Relaxed structures from a DFT study of interstitial Ru in InP (F-43m)

They can include metastable forms and reference structures, such as a clean host or a free molecule. Learned potentials proposed many of the starting structures, and made any amorphous part.

A periodic cell (In64P64Ru, charge +1, atomic moments summing to 2.4 μB), relaxed in r2SCAN+rVV10:
129
Lattice="-11.7714 0 11.7714 0 11.7714 11.7714 -11.7714 11.7714 0" pbc="T T T"
In -2.954 2.959 0.013
In -8.833 8.839 0.004
Ru -6.103 5.934 2.488
In -2.949 0.013 2.95
In -5.866 2.916 3.002
In -11.763 14.713 2.951
P -4.415 4.455 4.449
P -7.282 7.281 4.402
P -10.29 10.296 4.403
P -13.241 13.25 4.421
In -8.828 2.94 5.901
In -14.711 8.835 5.88
In -8.825 8.817 5.867
In -2.93 8.83 5.907
In -17.649 11.772 5.892
In -11.764 11.769 5.885
In -14.698 14.718 5.911
In -5.871 5.882 6.005
P -10.282 7.347 7.345
P -7.338 10.274 7.334
P -7.371 4.392 7.398
P -4.384 7.378 7.405
P -13.234 10.297 7.355
P -16.182 13.246 7.364
P -10.291 13.239 7.355
P -13.232 16.199 7.37
In -8.837 0.006 8.834
In -8.83 5.887 8.849
In -11.754 8.826 8.817
In -8.825 11.74 8.803
In -14.701 11.774 8.824
In -11.77 14.705 8.825
In -5.881 8.836 8.854
In -17.648 14.702 8.853
In -14.695 17.657 8.859
P -10.308 4.413 10.304
P -13.23 7.342 10.28
P -7.352 7.357 10.31
P -16.197 10.308 10.284
P -10.292 10.293 10.3
P -4.411 10.317 10.311
P -19.136 13.241 10.309
P -13.234 13.238 10.305
P -7.338 13.215 10.259
P -16.179 16.185 10.311
P -10.306 16.209 10.281
P -13.234 19.145 10.313
In -14.696 8.839 11.707
In -8.87 14.651 11.674
In -11.779 0.012 11.771
In -8.829 2.95 11.775
In -11.764 5.889 11.779
In -8.823 8.828 11.777
In -2.945 8.838 11.777
In -17.652 11.782 11.771
In -11.772 11.755 11.773
In -5.886 11.776 11.783
In -14.706 14.71 11.774
In -17.651 17.657 11.779
In -11.781 17.658 11.775
P -13.233 4.412 13.246
P -10.296 7.361 13.247
P -19.137 10.317 13.234
P -13.255 10.281 13.238
P -7.355 10.305 13.246
P -22.074 13.25 13.24
P -16.18 13.243 13.245
P -10.3 13.239 13.236
P -7.436 16.098 13.248
P -19.127 16.189 13.244
P -13.241 16.186 13.246
P -16.184 19.136 13.243
P -10.331 19.163 13.233
P -13.255 22.094 13.242
P -16.122 7.364 13.292
P -4.423 13.261 13.252
In -11.763 8.833 14.713
In -5.882 8.832 14.714
In -17.655 8.91 14.713
In -20.602 11.787 14.712
In -14.708 11.77 14.707
In -8.821 11.778 14.711
In -17.654 14.717 14.709
In -11.771 14.71 14.708
In -20.595 17.659 14.715
In -14.715 17.66 14.71
In -8.948 17.672 14.712
In -11.798 20.621 14.717
In -14.631 5.886 14.759
P -13.206 7.377 16.224
P -16.166 10.31 16.206
P -10.301 10.316 16.177
P -19.122 13.245 16.181
P -13.237 13.239 16.178
P -7.362 13.239 16.208
P -22.065 16.189 16.187
P -16.184 16.188 16.177
P -10.317 16.174 16.209
P -19.129 19.138 16.18
P -13.245 19.131 16.184
P -16.185 22.079 16.186
In -8.829 8.84 17.642
In -14.713 14.713 17.64
In -17.655 17.662 17.641
In -17.654 11.78 17.658
In -11.77 11.774 17.658
In -20.597 14.711 17.65
In -23.518 17.656 17.674
In -11.784 17.66 17.663
P -13.239 10.314 19.138
P -16.174 13.245 19.119
P -10.309 13.246 19.134
P -19.124 16.189 19.111
P -13.243 16.174 19.121
P -16.185 19.133 19.114
P -22.068 19.154 19.127
P -19.145 22.093 19.116
In -11.769 8.84 20.606
In -14.714 11.78 20.606
In -17.656 14.713 20.572
In -11.778 14.712 20.606
In -20.605 17.659 20.562
In -14.709 17.658 20.572
In -17.654 20.628 20.552
P -16.18 16.184 22.044
P -19.164 19.186 22.007
P -13.258 13.259 22.082
P -22.076 22.082 22.079
In -17.663 17.729 23.365

A periodic cell (In64P64Ru, charge +3, atomic moments summing to 2.4 μB), relaxed in r2SCAN+rVV10:
129
Lattice="-11.7714 0 11.7714 0 11.7714 11.7714 -11.7714 11.7714 0" pbc="T T T"
In -2.953 2.954 0.008
In -5.869 5.863 0.011
In -0.058 0.088 0.059
In -8.795 8.809 0.114
In -2.939 0.012 2.941
In -5.874 2.954 2.931
In -2.942 5.879 2.942
In -0.008 2.955 2.954
In -8.824 5.891 2.956
In -11.773 8.835 2.961
In -5.877 8.824 2.963
In -8.833 11.764 2.958
P -4.418 4.418 4.419
P -7.358 7.362 4.416
P -10.297 10.293 4.418
P -13.238 13.239 4.42
In -5.817 0.088 5.818
In -8.825 2.997 5.871
In -2.929 2.956 5.875
In -11.771 5.903 5.887
In -5.885 5.898 5.886
In -0.011 5.866 5.867
In -14.696 8.832 5.885
In -8.826 8.828 5.894
In -2.964 8.825 5.876
In -11.769 11.759 5.887
In -5.889 11.762 5.889
In -8.831 14.665 5.867
P -7.358 4.434 7.359
P -10.301 7.362 7.357
P -4.415 7.363 7.358
P -13.24 10.293 7.36
P -7.356 10.297 7.357
P -10.301 13.225 7.356
P -16.18 13.257 7.384
P -13.23 16.193 7.38
In -8.825 0.242 8.825
In -11.791 2.998 8.835
In -5.871 2.997 8.826
In -14.701 5.889 8.834
In -8.829 5.906 8.83
In -2.955 5.893 8.824
In -11.764 8.827 8.832
In -5.893 8.829 8.827
In -0.115 8.813 8.796
In -14.698 11.761 8.826
In -8.828 11.757 8.829
In -2.958 11.764 8.833
In -11.787 14.665 8.825
In -5.867 14.664 8.831
In -8.826 17.423 8.825
In -17.543 8.81 8.858
P -10.3 4.434 10.3
P -13.242 7.361 10.3
P -7.356 7.362 10.301
P -16.175 10.315 10.325
P -10.301 10.297 10.301
P -4.416 10.293 10.297
P -13.258 13.228 10.312
P -7.355 13.224 10.302
P -19.095 13.305 10.341
P -10.338 16.111 10.34
P -16.175 16.204 10.314
P -13.249 19.117 10.321
In -8.835 2.998 11.791
In -11.773 5.896 11.773
In -5.886 5.904 11.771
In -14.694 8.822 11.781
In -8.831 8.828 11.764
In -2.959 8.836 11.774
In -17.646 11.789 11.785
In -11.769 11.761 11.768
In -5.886 11.758 11.769
In -14.712 14.718 11.773
In -8.825 14.664 11.788
In -11.774 17.64 11.775
P -13.241 4.416 13.241
P -16.196 7.365 13.235
P -10.3 7.361 13.241
P -13.248 10.308 13.246
P -7.359 10.293 13.24
P -4.418 13.238 13.239
P -16.181 13.255 13.248
P -13.246 16.186 13.246
P -7.379 16.191 13.232
P -16.179 19.129 13.249
P -13.237 22.061 13.239
P -19.105 10.317 13.257
P -10.312 13.227 13.257
P -22.048 13.258 13.252
P -19.114 16.204 13.254
P -10.321 19.116 13.251
In -8.834 5.89 14.7
In -11.782 8.824 14.692
In -5.883 8.833 14.696
In -14.715 11.778 14.714
In -8.826 11.762 14.697
In -17.657 14.718 14.717
In -11.773 14.717 14.712
In -14.715 17.655 14.715
P -13.236 7.367 16.194
P -16.184 10.308 16.182
P -10.326 10.316 16.174
P -19.117 13.226 16.171
P -13.249 13.255 16.18
P -7.384 13.256 16.18
P -22.049 16.19 16.197
P -16.183 16.185 16.183
P -10.315 16.204 16.175
P -19.109 19.115 16.179
P -13.248 19.128 16.18
P -16.187 22.059 16.188
In -8.857 8.813 17.54
In -11.785 11.79 17.645
In -14.718 14.717 17.657
In -17.654 17.639 17.654
P -13.256 10.317 19.103
P -16.171 13.226 19.117
P -10.34 13.305 19.094
P -19.087 16.108 19.088
P -13.254 16.203 19.115
P -16.179 19.114 19.11
P -21.966 19.129 19.235
P -19.166 22.073 19.167
Ru -20.61 20.851 20.597
P -13.251 13.258 22.048
P -19.234 19.129 21.968
P -22.04 22.071 22.043
P -16.196 16.188 22.05

A periodic cell (In64P64Ru, charge +2), relaxed in r2SCAN+rVV10:
129
Lattice="-11.7714 0 11.7714 0 11.7714 11.7714 -11.7714 11.7714 0" pbc="T T T"
In -5.902 8.828 2.93
In -8.837 11.763 2.93
In -5.87 2.971 2.967
In -14.689 11.788 2.97
P -4.399 4.441 4.437
P -7.359 7.327 4.381
P -10.337 10.305 4.382
P -13.219 13.262 4.439
In -8.927 8.737 5.763
In -5.903 5.898 5.891
In -17.653 11.78 5.905
In -11.764 11.762 5.895
In -14.709 14.726 5.897
P -7.362 4.383 7.316
P -10.39 7.288 7.267
P -7.504 10.155 7.336
P -13.275 10.304 7.322
P -4.422 7.375 7.375
P -10.282 13.235 7.378
P -16.179 13.258 7.367
P -13.237 16.196 7.365
In -8.948 5.766 8.706
In -11.892 8.736 8.731
In -5.904 2.94 8.822
In -17.66 8.831 8.827
In -14.728 11.762 8.821
In -11.765 14.734 8.836
In -14.701 17.666 8.839
In -5.679 8.943 8.904
In -8.732 11.982 8.93
Ru -8.409 9.25 9.25
P -7.532 7.34 10.125
P -10.322 10.154 10.156
P -10.338 4.384 10.293
P -13.274 7.326 10.299
P -16.189 10.301 10.297
P -19.133 13.243 10.295
P -13.229 13.225 10.282
P -16.22 16.215 10.284
P -10.294 16.195 10.302
P -13.235 19.135 10.301
P -4.31 10.381 10.385
P -7.273 13.351 10.387
In -8.834 2.94 11.753
In -14.689 2.971 11.788
In -17.651 5.911 11.778
In -11.762 5.897 11.754
In -5.887 5.943 11.773
In -14.726 8.827 11.755
In -23.524 11.781 11.775
In -17.668 11.768 11.761
In -11.753 11.805 11.794
In -5.838 11.82 11.82
In -14.732 14.717 11.761
In -8.828 14.784 11.811
In -11.771 17.662 11.77
In -14.651 20.6 11.81
In -8.751 8.939 11.98
P -10.281 7.373 13.237
P -19.133 10.302 13.24
P -13.223 10.284 13.221
P -16.199 13.238 13.231
P -10.266 13.24 13.24
P -22.061 13.259 13.249
P -19.144 16.214 13.211
P -13.254 16.179 13.216
P -10.302 19.128 13.237
P -16.195 19.161 13.234
P -13.217 4.441 13.258
P -16.175 7.373 13.254
P -7.272 10.38 13.349
P -4.372 13.284 13.285
P -7.332 16.208 13.262
P -13.223 22.098 13.259
In -14.707 5.9 14.72
In -11.764 8.838 14.729
In -14.727 11.771 14.703
In -23.532 14.725 14.721
In -17.669 14.716 14.7
In -11.801 14.694 14.688
In -14.746 17.631 14.684
In -8.849 17.642 14.699
In -20.589 17.664 14.732
In -11.791 20.583 14.698
In -8.827 11.808 14.776
In -17.618 20.599 14.78
P -10.32 16.151 16.146
P -13.289 19.112 16.14
P -13.235 7.366 16.193
P -16.21 10.285 16.206
P -10.294 10.301 16.192
P -19.148 13.225 16.202
P -13.254 13.219 16.175
P -7.333 13.261 16.202
P -22.064 16.195 16.194
P -16.213 16.178 16.177
P -19.126 19.134 16.196
P -16.169 22.097 16.207
In -14.741 14.693 17.629
In -8.853 14.698 17.632
In -11.854 17.59 17.574
In -14.731 20.582 17.64
In -14.7 8.839 17.663
In -17.637 11.805 17.678
In -11.774 11.769 17.654
In -20.594 14.733 17.668
In -23.533 17.67 17.668
In -17.659 17.66 17.661
In -20.595 20.607 17.67
P -13.237 10.302 19.134
P -10.306 13.235 19.121
P -19.127 16.195 19.137
P -13.282 16.151 19.11
P -22.066 19.136 19.135
P -16.191 19.127 19.129
P -19.125 22.077 19.133
P -16.19 13.24 19.165
In -14.653 11.809 20.602
In -8.832 11.772 20.596
In -11.794 14.698 20.575
In -17.62 14.783 20.603
In -14.729 17.64 20.582
In -20.595 17.674 20.607
In -23.531 20.608 20.605
P -13.225 13.262 22.095
P -16.167 16.207 22.098
P -19.125 19.136 22.076
P -22.069 22.078 22.074
In -20.603 20.603 23.54

A periodic cell (In27P27Ru, charge +2), relaxed in r2SCAN+rVV10:
55
Lattice="-8.8286 0 8.8286 0 8.8286 8.8286 -8.8286 8.8286 0" pbc="T T T"
In -0.071 2.9 2.918
In -2.857 5.804 3.079
In -5.944 8.937 3.066
P -4.474 4.402 4.417
P -7.382 7.347 4.414
P -10.35 10.276 4.42
In -5.93 11.688 5.817
In -3.027 2.902 5.867
In -0.085 5.843 5.853
In -5.93 5.882 5.899
In -8.884 8.801 5.873
In -2.957 8.822 5.962
P -7.39 4.412 7.37
P -10.344 7.342 7.372
P -4.451 7.332 7.36
P -13.292 10.268 7.383
P -7.378 10.252 7.364
P -10.371 13.215 7.352
Ru -6.94 13.621 7.814
In -5.933 2.938 8.83
In -8.867 5.878 8.834
In -3.012 5.859 8.834
In -5.921 8.779 8.841
In -11.684 8.942 8.806
In -8.929 11.696 8.802
In -3.042 11.776 8.848
In -8.871 17.606 8.875
In -14.368 6.377 9.222
P -7.365 13.295 10.128
P -10.345 4.399 10.293
P -7.397 7.324 10.308
P -16.209 10.271 10.303
P -4.469 10.264 10.293
P -13.285 13.206 10.306
P -10.381 16.163 10.295
P -10.278 10.323 10.38
P -12.944 7.63 10.635
In -5.912 11.776 11.72
In -8.865 14.762 11.735
In -5.927 5.852 11.756
In -8.794 8.819 11.795
In -2.987 8.834 11.775
In -11.783 11.82 11.789
P -16.234 13.21 13.232
P -13.294 16.163 13.208
P -10.285 7.397 13.299
P -13.191 10.316 13.291
P -7.364 10.305 13.27
P -10.311 13.259 13.268
In -8.851 11.774 14.732
In -11.848 14.757 14.714
In -14.716 17.602 14.718
P -10.315 10.308 16.221
P -13.449 13.286 16.212
P -16.14 16.004 16.278

A periodic cell (In64P64Ru, atomic moments summing to 1.6 μB), relaxed in r2SCAN+rVV10:
129
Lattice="-11.7714 0 11.7714 0 11.7714 11.7714 -11.7714 11.7714 0" pbc="T T T"
In -5.867 2.934 2.944
In -5.896 8.826 2.942
In -14.69 11.771 2.957
In -11.758 14.703 2.954
P -4.377 4.389 4.411
P -7.314 7.29 4.396
P -10.386 10.176 4.399
P -13.208 13.229 4.431
Ru -8.745 11.351 5.469
In -8.822 2.937 5.883
In -5.849 5.842 5.881
In -0.006 5.9 5.892
In -8.802 8.657 5.896
In -14.681 8.846 5.882
In -17.642 11.772 5.884
In -11.701 11.793 5.912
In -14.684 14.698 5.892
P -4.412 7.357 7.341
P -7.348 4.405 7.355
P -10.322 7.306 7.381
P -13.208 10.316 7.352
P -7.447 10.322 7.379
P -16.168 13.237 7.359
P -10.261 13.293 7.394
P -13.242 16.196 7.364
In -14.705 5.882 8.829
In -8.819 5.867 8.839
In -2.949 5.893 8.831
In -17.631 8.831 8.815
In -11.765 8.834 8.826
In -5.88 8.857 8.78
In -14.68 11.775 8.822
In -2.952 11.774 8.825
In -17.645 14.711 8.822
In -5.888 14.714 8.835
In -8.843 11.784 8.905
In -11.762 14.751 8.851
P -10.297 4.397 10.295
P -13.226 7.347 10.298
P -7.356 7.383 10.27
P -16.145 10.29 10.281
P -10.326 10.301 10.33
P -4.423 10.301 10.291
P -19.117 13.238 10.29
P -13.237 13.261 10.304
P -7.348 13.263 10.332
P -16.194 16.195 10.301
P -10.284 16.205 10.316
P -13.247 19.133 10.301
In -17.619 11.763 11.725
In -14.702 2.943 11.773
In -17.645 5.882 11.773
In -11.754 5.879 11.771
In -5.9 5.907 11.754
In -14.703 8.81 11.773
In -8.822 8.834 11.768
In -2.965 8.829 11.76
In -11.788 11.782 11.788
In -5.873 11.777 11.779
In -20.596 14.703 11.76
In -14.718 14.726 11.77
In -8.831 14.72 11.79
In -11.778 17.655 11.769
P -13.222 4.406 13.244
P -16.178 7.35 13.248
P -10.287 7.359 13.239
P -19.082 10.287 13.185
P -13.247 10.295 13.247
P -7.351 10.303 13.243
P -22.069 13.238 13.23
P -16.181 13.231 13.23
P -4.39 13.235 13.248
P -19.138 16.191 13.226
P -13.25 16.191 13.249
P -7.339 16.175 13.246
P -16.192 19.124 13.241
P -10.269 19.105 13.218
P -13.254 22.075 13.216
P -10.307 13.246 13.255
In -20.546 11.766 14.606
In -11.813 20.538 14.619
In -14.698 5.88 14.71
In -11.761 8.831 14.709
In -5.881 8.832 14.714
In -14.713 11.767 14.711
In -8.823 11.774 14.713
In -17.653 14.717 14.672
In -11.785 14.714 14.72
In -14.734 17.647 14.721
In -8.823 17.627 14.71
In -20.595 17.661 14.716
P -13.236 7.364 16.179
P -16.182 10.285 16.17
P -10.294 10.301 16.185
P -13.256 13.239 16.189
P -7.347 13.24 16.184
P -19.144 13.324 16.218
P -22.084 16.209 16.184
P -16.204 16.171 16.184
P -10.303 16.176 16.187
P -19.12 19.13 16.187
P -13.247 19.117 16.174
P -16.173 22.07 16.185
In -14.708 8.827 17.65
In -17.655 11.763 17.597
In -11.789 17.639 17.649
In -11.774 11.769 17.65
In -14.748 14.691 17.66
In -20.589 14.801 17.676
In -17.642 17.67 17.661
In -20.593 20.602 17.656
P -13.249 10.304 19.124
P -16.22 13.218 19.129
P -10.299 13.238 19.12
P -13.262 16.166 19.116
P -22.069 19.137 19.132
P -16.154 19.136 19.117
P -19.115 22.07 19.123
P -19.106 16.229 19.163
In -11.778 8.834 20.596
In -8.82 11.772 20.588
In -11.775 14.712 20.586
In -20.592 17.685 20.616
P -13.243 13.243 22.059
P -16.175 16.182 22.072
P -19.1 19.139 22.069
P -22.066 22.072 22.06
In -11.77 11.772 23.525
In -20.589 20.601 23.518

A periodic cell (In27P27Ru, atomic moments summing to 1.7 μB), relaxed in r2SCAN+rVV10:
55
Lattice="-8.8286 0 8.8286 0 8.8286 8.8286 -8.8286 8.8286 0" pbc="T T T"
In -2.916 0.037 2.901
In -5.853 2.958 2.923
In -8.767 5.916 2.893
In -5.987 8.984 3.005
In -2.995 5.988 3.062
P -4.414 4.413 4.439
P -7.385 7.397 4.436
P -10.306 10.367 4.369
In -5.892 5.922 5.872
In -14.667 8.831 5.87
In -8.865 8.92 5.881
In -11.758 11.789 5.902
P -7.329 4.396 7.319
P -10.299 7.293 7.252
P -4.401 7.381 7.334
P -7.329 10.353 7.325
P -10.275 13.272 7.344
P -13.205 10.28 7.364
In -8.765 5.933 8.742
In -8.799 0.024 8.813
In -5.858 2.95 8.801
In -2.925 5.918 8.804
In -5.87 8.869 8.79
In -8.797 11.809 8.809
In -14.659 5.963 8.887
In -11.764 8.818 8.862
Ru -11.852 6.063 8.957
P -10.374 4.546 10.229
P -7.336 7.382 10.255
P -10.258 10.295 10.256
P -4.391 10.329 10.261
P -16.234 10.394 10.28
P -13.224 13.258 10.265
P -7.299 13.255 10.269
P -10.271 16.204 10.276
P -13.31 7.464 10.478
In -8.881 3.074 11.728
In -5.876 5.91 11.724
In -8.802 8.842 11.741
In -11.762 11.754 11.706
P -10.218 13.19 13.119
P -7.304 10.287 13.216
P -16.186 13.293 13.213
P -13.224 16.21 13.176
P -10.25 7.41 13.269
P -13.235 10.374 13.261
In -11.692 14.694 14.516
In -11.768 8.876 14.7
In -8.79 11.767 14.661
In -14.7 11.885 14.711
In -17.617 14.759 14.727
P -13.121 13.32 16.12
P -10.254 10.312 16.154
P -16.13 16.208 16.2
In -11.757 11.768 17.592

A periodic cell (In27P27Ru, charge -1, atomic moments summing to 0.8 μB), relaxed in r2SCAN+rVV10:
55
Lattice="-8.8286 0 8.8286 0 8.8286 8.8286 -8.8286 8.8286 0" pbc="T T T"
In -0.092 2.898 2.836
P -4.412 4.429 4.408
P -7.364 7.367 4.402
P -10.337 10.287 4.39
In -5.936 11.685 5.849
In -8.809 2.955 5.87
In -2.914 2.985 5.876
In -5.891 5.902 5.883
In -11.682 6.033 5.888
In -8.844 8.848 5.863
In -8.783 14.65 5.871
In -14.544 8.951 5.955
P -7.348 4.423 7.37
P -4.41 7.35 7.362
P -10.235 7.399 7.42
P -7.382 10.257 7.38
P -13.159 10.4 7.445
P -10.293 13.243 7.381
In -8.813 11.78 8.84
In -8.8 5.889 8.877
In -14.735 6.005 8.856
In -5.909 8.79 8.853
In -11.718 8.875 8.874
In -14.702 11.826 8.881
In -11.783 14.708 8.853
P -10.373 4.395 10.216
P -16.203 10.277 10.243
P -4.454 10.372 10.214
P -10.284 16.218 10.248
P -13.212 7.39 10.313
P -7.345 13.278 10.29
P -7.309 7.302 10.378
P -10.236 10.317 10.376
P -13.244 13.267 10.373
In -2.965 8.917 11.647
In -14.733 8.841 11.744
In -8.849 14.744 11.747
In -11.755 5.888 11.757
In -8.764 8.812 11.824
In -11.756 11.791 11.807
In -5.899 11.791 11.763
In -14.703 14.685 11.957
P -10.268 7.317 13.245
P -13.237 10.263 13.219
P -16.282 13.095 13.185
P -13.127 16.261 13.166
P -7.293 10.3 13.289
P -10.285 13.28 13.266
In -11.757 8.8 14.686
Ru -14.453 15.118 14.859
P -13.402 13.343 16.008
P -10.352 10.348 16.13
P -16.224 16.187 16.134
In -8.851 8.869 17.545
In -11.909 11.884 17.484

A periodic cell (In27P27Ru, charge +1, atomic moments summing to 2.4 μB), relaxed in r2SCAN+rVV10:
55
Lattice="-8.8286 0 8.8286 0 8.8286 8.8286 -8.8286 8.8286 0" pbc="T T T"
In -2.954 2.933 0.218
In -5.926 2.952 2.996
In -2.977 5.896 2.985
In -11.781 8.813 2.995
In -8.829 11.76 2.989
P -4.445 4.417 4.445
P -7.363 7.361 4.401
P -10.314 10.294 4.444
In -2.967 2.945 5.897
In -8.802 2.975 5.908
In -11.782 5.943 5.894
In -5.923 5.894 5.895
In -2.975 8.73 5.927
In -8.838 8.817 5.883
In -5.956 11.772 5.909
In -8.844 14.705 5.904
P -7.379 4.435 7.393
P -4.462 7.332 7.402
P -10.298 7.35 7.375
P -13.267 10.297 7.361
P -7.374 10.269 7.375
P -10.319 13.234 7.364
In -5.912 2.94 8.822
In -2.959 5.875 8.83
In -11.799 8.821 8.812
In -8.851 11.758 8.815
In -5.906 14.713 8.805
In -8.85 5.896 8.866
In -5.901 8.837 8.866
P -13.243 7.329 10.283
P -7.383 7.37 10.327
P -16.228 10.316 10.285
P -10.313 10.272 10.281
P -7.357 13.205 10.278
P -13.296 13.263 10.283
P -10.346 16.207 10.283
P -10.28 4.441 10.386
P -4.463 10.265 10.396
In -11.776 11.808 11.637
In -14.755 8.826 11.697
In -8.799 14.774 11.678
In -5.912 5.898 11.781
In -8.864 8.84 11.793
P -10.271 13.266 13.216
P -10.309 7.35 13.268
P -13.247 10.239 13.263
P -7.402 10.296 13.273
P -16.187 13.245 13.264
P -13.277 16.175 13.268
Ru -11.863 11.809 14.421
In -5.915 8.836 14.73
P -10.438 10.396 16.164
P -13.158 13.14 16.219
P -16.219 16.192 16.191
In -8.89 8.881 17.629

A periodic cell (In64P64Ru, charge +1, atomic moments summing to 2.4 μB), relaxed in r2SCAN+rVV10:
129
Lattice="-11.7714 0 11.7714 0 11.7714 11.7714 -11.7714 11.7714 0" pbc="T T T"
In -2.936 2.937 0.005
In -5.881 5.873 0.007
In -8.822 8.821 0.001
In -11.766 11.766 0.006
In -8.823 5.887 2.937
In -2.94 5.882 2.941
In -5.887 8.822 2.938
In -8.83 11.768 2.939
In -11.767 14.71 2.945
P -4.419 4.417 4.406
P -7.353 7.352 4.41
P -10.3 10.296 4.407
P -13.244 13.241 4.409
In -8.816 2.946 5.902
In -2.945 2.947 5.87
In -11.773 5.903 5.895
In -5.885 5.885 5.885
In -8.828 8.828 5.873
In -2.941 8.821 5.902
In -17.641 11.764 5.899
In -11.773 11.769 5.871
In -5.9 11.774 5.894
In -11.758 17.647 5.897
P -13.244 10.297 7.342
P -10.3 13.239 7.342
P -13.258 16.196 7.344
P -7.353 4.424 7.367
P -10.292 7.363 7.357
P -4.422 7.354 7.363
P -7.36 10.29 7.354
P -16.189 13.26 7.35
In -11.767 2.942 8.844
In -5.886 2.949 8.834
In -8.829 5.892 8.834
In -2.949 5.887 8.832
In -11.778 8.828 8.809
In -5.89 8.827 8.832
In -20.586 11.764 8.849
In -14.729 11.767 8.79
In -8.829 11.768 8.805
In -2.938 11.771 8.841
In -11.771 14.734 8.78
In -11.76 20.591 8.842
P -13.284 13.291 10.234
P -10.298 4.419 10.305
P -13.23 7.335 10.279
P -7.369 7.369 10.309
P -16.197 10.313 10.28
P -10.299 10.295 10.28
P -4.416 10.297 10.298
P -7.343 13.223 10.279
P -19.127 13.251 10.307
P -16.193 16.194 10.306
P -10.313 16.188 10.281
P -13.247 19.127 10.299
In -11.761 11.861 11.599
In -14.75 8.792 11.694
In -8.798 14.737 11.7
In -8.834 2.946 11.776
In -11.771 5.88 11.779
In -5.895 5.895 11.773
In -8.84 8.839 11.783
In -2.941 8.834 11.77
In -17.671 11.768 11.768
In -5.875 11.77 11.774
In -14.722 14.724 11.774
In -11.768 17.67 11.763
P -13.239 4.409 13.248
P -16.18 7.353 13.24
P -10.295 7.35 13.248
P -19.127 10.294 13.244
P -7.351 10.297 13.241
P -22.07 13.24 13.245
P -4.409 13.238 13.245
P -16.209 13.259 13.231
P -19.136 16.193 13.242
P -13.257 16.208 13.229
P -7.364 16.169 13.241
P -16.19 19.137 13.238
P -10.297 19.124 13.242
P -13.241 22.069 13.243
P -13.311 10.203 13.284
P -10.246 13.285 13.297
Ru -11.938 11.77 14.264
In -14.821 11.79 14.737
In -8.763 11.764 14.749
In -17.679 14.721 14.713
In -5.883 14.708 14.711
In -11.77 14.818 14.721
In -20.598 17.655 14.725
In -14.721 17.676 14.711
In -17.655 20.6 14.72
In -11.771 20.599 14.709
In -14.712 23.538 14.715
In -11.749 8.761 14.768
P -13.25 7.331 16.217
P -16.204 10.282 16.213
P -10.309 10.323 16.205
P -19.131 13.237 16.183
P -13.17 13.189 16.168
P -7.332 13.25 16.218
P -22.068 16.179 16.189
P -16.179 16.178 16.169
P -10.28 16.207 16.216
P -19.129 19.131 16.191
P -13.241 19.128 16.183
P -16.183 22.068 16.187
In -14.717 14.723 17.65
In -11.756 11.769 17.749
In -20.594 14.713 17.653
In -17.653 17.653 17.653
In -20.583 20.601 17.684
In -14.717 20.593 17.652
P -16.167 13.23 19.115
P -19.119 16.178 19.125
P -13.229 16.168 19.118
P -22.063 19.125 19.134
P -16.181 19.117 19.126
P -19.115 22.071 19.143
P -13.248 10.28 19.155
P -10.27 13.255 19.163
In -17.639 14.714 20.588
In -14.716 17.636 20.589
In -20.586 17.656 20.597
In -17.656 20.583 20.6
P -13.236 13.237 22.079
P -16.179 16.175 22.075
P -19.12 19.116 22.079
P -22.064 22.065 22.08

A periodic cell (In27P27Ru, charge +1, atomic moments summing to 2.3 μB), relaxed in r2SCAN+rVV10:
55
Lattice="-8.8286 0 8.8286 0 8.8286 8.8286 -8.8286 8.8286 0" pbc="T T T"
In -0.051 0.123 0.133
In -5.755 5.829 0.128
In -0.088 2.89 2.912
In -2.943 5.854 2.942
In -5.881 8.831 2.991
P -10.379 10.178 4.332
P -4.466 4.372 4.359
P -7.387 7.33 4.38
Ru -0.96 4.878 4.904
In -5.758 0.116 5.832
In -2.972 2.89 5.791
In -5.927 5.851 5.836
In -8.874 8.794 5.84
In -2.966 8.807 5.881
In -5.948 11.781 5.878
P -10.251 13.276 7.225
P -7.384 4.392 7.328
P -10.334 7.33 7.327
P -4.464 7.325 7.302
P -7.41 10.267 7.305
P -13.179 10.349 7.388
In -2.991 5.847 8.731
In -5.898 2.976 8.811
In -8.875 5.853 8.787
In -11.727 8.833 8.829
In -5.943 8.8 8.77
In -2.996 11.723 8.787
In -8.837 11.783 8.764
P -10.351 4.373 10.249
P -7.409 7.325 10.249
P -10.33 16.118 10.228
P -4.464 10.24 10.251
P -10.278 10.319 10.292
P -13.249 13.238 10.287
P -7.376 13.225 10.274
P -13.179 7.397 10.364
P -16.147 10.35 10.366
In -5.98 5.844 11.719
In -3.025 8.718 11.691
In -8.832 8.809 11.745
In -5.929 11.722 11.716
In -8.856 14.697 11.741
In -11.783 11.765 11.755
P -7.373 10.273 13.234
P -10.316 13.227 13.225
P -13.316 16.114 13.214
P -10.238 7.303 13.302
P -13.244 10.321 13.263
P -16.309 13.274 13.287
In -8.851 11.758 14.691
In -11.799 14.697 14.687
In -17.261 15.255 15.138
P -10.308 10.273 16.17
P -13.266 13.224 16.165
P -15.833 16.519 16.543
